Relaxed structures: Ba2FeMoO6

A uniaxial stress strained Ba2FeMoO6 along [111]. Positive strain is tensile. The atoms and the rest of the lattice relaxed, so that the only stress is the imposed one.

Ba2FeMoO6 (Fm-3m), spin-polarized, relaxed in PBEsol (VASP):
{"group": "Fm-3m", "cell": {"a": 8.043}, "sites": [["Ba", "8c", 0.25, 0.25, 0.25], ["Fe", "4b", 0, 0, 0.5], ["Mo", "4a", 0, 0, 0], ["O", "24e", 0, 0, 0.2419]]}

Ba2FeMoO6 (Fm-3m), -0.75% uniaxial strain along [111], spin-polarized, relaxed in PBEsol (VASP):
{"group": "R-3m", "cell": {"a": 5.698, "c": 13.827}, "sites": [["Ba", "6c", 0, 0, 0.2503], ["Fe", "3b", 0, 0, 0.5], ["Mo", "3a", 0, 0, 0], ["O", "18h", 0.011, 0.5055, 0.7476]]}

Ba2FeMoO6 (Fm-3m), +0.75% uniaxial strain along [111], spin-polarized, relaxed in PBEsol (VASP):
{"group": "R-3m", "cell": {"a": 5.677, "c": 14.036}, "sites": [["Ba", "6c", 0, 0, 0.2497], ["Fe", "3b", 0, 0, 0.5], ["Mo", "3a", 0, 0, 0], ["O", "18h", 0.0106, 0.5053, 0.747]]}

Ba2FeMoO6 (Fm-3m), +1.5% uniaxial strain along [111], spin-polarized, relaxed in PBEsol (VASP):
{"group": "R-3m", "cell": {"a": 5.667, "c": 14.14}, "sites": [["Ba", "6c", 0, 0, 0.2495], ["Fe", "3b", 0, 0, 0.5], ["Mo", "3a", 0, 0, 0], ["O", "18h", 0.0104, 0.5052, 0.7468]]}

Ba2FeMoO6 (Fm-3m), +1.5% uniaxial strain along [111], other dimensions held, spin-polarized, relaxed in PBEsol (VASP):
{"group": "R-3m", "cell": {"a": 5.687, "c": 14.14}, "sites": [["Ba", "6c", 0, 0, 0.2496], ["Fe", "3b", 0, 0, 0.5], ["Mo", "3a", 0, 0, 0], ["O", "18h", 0.0109, 0.5055, 0.7468]]}
